Relaxed structures: Sb4SeTe5

In Sb4SeTe5, every Sb atom was replaced by Sc, Ga or Bi. Each began in the structure of Sb4SeTe5, and the atoms and the lattice relaxed within its symmetry.

Bi4SeTe5 (Cm), unstable to distortion according to a learned potential, relaxed in rVV10:
{"group": "Cm", "cell": {"a": 15.92, "b": 4.37, "c": 9.995, "beta": 94.05}, "sites": [["Bi", "2a", 0.0236, 0, 0.7879], ["Bi", "2a", 0.2316, 0, 0.2035], ["Bi", "2a", 0.2682, 0.5, 0.7958], ["Bi", "2a", 0.4809, 0.5, 0.2202], ["Se", "2a", 0.0649, 0.5, 0.3574], ["Te", "2a", 0.1359, 0.5, 0.9978], ["Te", "2a", 0.1727, 0, 0.62], ["Te", "2a", 0.3267, 0.5, 0.3798], ["Te", "2a", 0.3659, 0, 0.0073], ["Te", "2a", 0.4296, 0, 0.6303]]}

Ga4SeTe5 (Cm), held on the lattice of Sb4SeTe5, relaxed in rVV10:
{"group": "Cm", "cell": {"a": 15.68, "b": 4.291, "c": 9.923, "beta": 94.7}, "sites": [["Ga", "2a", 0.0955, 0, 0.7514], ["Ga", "2a", 0.2205, 0, 0.1494], ["Ga", "2a", 0.2828, 0.5, 0.8524], ["Ga", "2a", 0.408, 0.5, 0.2501], ["Se", "2a", 0.4963, 0, 0.365], ["Te", "2a", 0.1227, 0.5, 0.9704], ["Te", "2a", 0.2475, 0.5, 0.3401], ["Te", "2a", 0.2533, 0, 0.6599], ["Te", "2a", 0.3805, 0, 0.0304], ["Te", "2a", 0.4929, 0, 0.6308]]}
